Relaxed structures: La2O2S

Hydrostatic pressure was applied to La2O2S. The atoms and the lattice relaxed at each pressure.

La2O2S (P-3m1), at 2 GPa, relaxed in PBEsol (Quantum ESPRESSO):
{"group": "P-3m1", "cell": {"a": 3.998, "c": 6.83}, "sites": [["La", "2d", "1/3", "2/3", 0.2214], ["O", "2d", "1/3", "2/3", 0.8707], ["S", "1b", 0, 0, 0.5]]}

La2O2S (P-3m1), at 2 GPa, relaxed in PBE (CP2K):
{"group": "P-3m1", "cell": {"a": 4.057, "c": 6.927}, "sites": [["La", "2d", "1/3", "2/3", 0.2212], ["O", "2d", "1/3", "2/3", 0.8709], ["S", "1b", 0, 0, 0.5]]}

La2O2S (P-3m1), at 4 GPa, relaxed in PBEsol (Quantum ESPRESSO):
{"group": "P-3m1", "cell": {"a": 3.978, "c": 6.787}, "sites": [["La", "2d", "1/3", "2/3", 0.2222], ["O", "2d", "1/3", "2/3", 0.8702], ["S", "1b", 0, 0, 0.5]]}

La2O2S (P-3m1), at 4 GPa, relaxed in PBE (CP2K):
{"group": "P-3m1", "cell": {"a": 4.035, "c": 6.881}, "sites": [["La", "2d", "1/3", "2/3", 0.222], ["O", "2d", "1/3", "2/3", 0.8704], ["S", "1b", 0, 0, 0.5]]}

La2O2S (P-3m1), at 6 GPa, relaxed in PBEsol (Quantum ESPRESSO):
{"group": "P-3m1", "cell": {"a": 3.959, "c": 6.746}, "sites": [["La", "2d", "1/3", "2/3", 0.2229], ["O", "2d", "1/3", "2/3", 0.8697], ["S", "1b", 0, 0, 0.5]]}

La2O2S (P-3m1), at 6 GPa, relaxed in PBE (CP2K):
{"group": "P-3m1", "cell": {"a": 4.014, "c": 6.837}, "sites": [["La", "2d", "1/3", "2/3", 0.2228], ["O", "2d", "1/3", "2/3", 0.8698], ["S", "1b", 0, 0, 0.5]]}

La2O2S (P-3m1), at 8 GPa, relaxed in PBEsol (Quantum ESPRESSO):
{"group": "P-3m1", "cell": {"a": 3.942, "c": 6.706}, "sites": [["La", "2d", "1/3", "2/3", 0.2235], ["O", "2d", "1/3", "2/3", 0.8693], ["S", "1b", 0, 0, 0.5]]}

La2O2S (P-3m1), at 8 GPa, relaxed in PBE (CP2K):
{"group": "P-3m1", "cell": {"a": 3.995, "c": 6.796}, "sites": [["La", "2d", "1/3", "2/3", 0.2235], ["O", "2d", "1/3", "2/3", 0.8693], ["S", "1b", 0, 0, 0.5]]}
